Crystal record: Mg3ZnSiGe3N8 (P1)

Mg3ZnSiGe3N8 was built from ZnGeN2 (Pna21) by replacing 75% of the Zn by Mg in an ordered pattern, then replacing 25% of the Ge by Si in an ordered pattern.

We optimised the atoms and lattice with plane-wave r2SCAN in VASP. We then ran the hybrid HSE06@PBE (GPAW) on the result. For comparison we relaxed it with PBEsol (VASP).

Computing times, on virtual CPUs of a shared server
Method | k-points | One run
r2SCAN (VASP) | 5×4×5 | not given
r2SCAN (GPAW) | 5×4×5 | 14 min on 8 CPUs
PBEsol (VASP) | 5×4×5 | not given
GLLB-SC (GPAW) | 5×4×5 | 2.8 min on 6 CPUs
HSE06@PBE (GPAW) | 3×2×3 | 3.6 min on 4 CPUs
One run is the wall time to compute the 16-atom cell from scratch, at fixed geometry with those k-points, plus any analysis of its bands, orbitals and charges, which differs between methods.

The crystal is triclinic (P1). Its primitive cell in POSCAR format:
Mg3ZnSiGe3N8
1.0
5.4256 0.001 0.0043
0.005 0.0061 6.5237
0.0052 -5.1295 -0.0023
N Mg Zn Si Ge
8 3 1 1 3
Direct
0.5986 0.8609 0.3989
0.3822 0.146 0.8962
0.9057 0.3436 0.903
0.0971 0.6415 0.4016
0.5619 0.3893 0.3625
0.0657 0.1047 0.3391
0.946 0.9047 0.8627
0.4443 0.6084 0.8633
0.5826 0.884 0.9919
0.9196 0.3693 0.494
0.0826 0.6232 0.9922
0.4108 0.1249 0.4976
0.074 0.125 0.9984
0.9288 0.8785 0.5004
0.4262 0.626 0.5022
0.5739 0.3699 0

Mg has 4 N at 2.06 to 2.11 Å; Zn has 4 N at 2.03 to 2.06 Å; Si has 4 N at 1.74 to 1.76 Å.

At 0 K, the machine-learned potential MACE-MPA-0 finds no imaginary vibration in a supercell of 32 atoms.

Property | r2SCAN | HSE06@PBE | PBEsol
Band gap (eV) | 3.40 | 4.32 | 2.85
Formation energy (eV/atom) | −0.838 | n/a | −0.774
Volume per atom (Å³) | 11.35 | n/a | 11.37
Harmonic-mean electron mass (m_e) | 0.268 | n/a | 0.255

In r2SCAN the gap is nearly direct; the valence edge is mainly N p. Local-orbital PBE in the program CP2K has no result, as it failed a test of convergence.